Crystal record: Pb3SrNb2O9 (P-3m1)

This crystal was built from Ba3SrNb2O9 (P-3m1) by replacing Ba by Pb.

VASP relaxed the cell in PBEsol, with PBE PAW potentials (O, Sr_sv, Nb_sv, Pb_d), a 520 eV cutoff, Gaussian smearing of 0.02 eV. That geometry also served for the hybrid PBE0@PBE (GPAW). A copy was also relaxed with the machine-learned potential MACE-MPA-0.

Computing times, on virtual CPUs of a shared server
Method | k-points | One run
PBEsol (VASP) | 5×5×3 | not given
r2SCAN+rVV10 (VASP) | 5×5×3 | not given
PBE0@PBE (GPAW) | 3×3×2 | 4.1 min on 6 CPUs
MACE-MPA-0 | n/a | under 1 s on 1 CPU
One run is the wall time to compute the 15-atom cell from scratch, at fixed geometry with those k-points, plus any analysis of its bands, orbitals and charges, which differs between methods.

A machine-learned potential finds that this structure, once disturbed, distorts and gains at least 55 meV per atom. The PBE0@PBE k-mesh misses a band edge, which was reached by a step of 0.18 eV along the PBEsol bands. Spin-orbit coupling is left out of the properties listed below, though the crystal holds Pb.

Method | Band gap (eV) | Formation energy (eV/atom) | Volume per atom (Å³) | Harmonic-mean electron mass (m_e)
PBEsol | 2.58 | −2.178 | 15.60 | 0.502
PBE0@PBE | 4.80 | n/a | n/a | n/a
MACE-MPA-0 | n/a | −2.193 | 16.43 | n/a

In PBEsol the gap is nearly direct; the valence edge is mainly O p and Pb s; the conduction edge is mainly Nb d and Pb p.

At 0 K, MACE-MPA-0 finds it unstable, with imaginary vibration at the zone centre (down to 138i cm⁻¹).

The crystal is trigonal (P-3m1). Its primitive cell in POSCAR format:
Pb3SrNb2O9
1.0
5.7966 0 0
-2.8983 5.02 0
0 0 8.0412
O Sr Nb Pb
9 1 2 3
Direct
0.336 0.168 0.7187
0.832 0.664 0.7187
0.832 0.168 0.7187
0.664 0.832 0.2813
0.168 0.336 0.2813
0.168 0.832 0.2813
0.5 0 0
0.5 0.5 0
0 0.5 0
0 0 0.5
0.6667 0.3333 0.8199
0.3333 0.6667 0.1801
0 0 0
0.6667 0.3333 0.2261
0.3333 0.6667 0.7739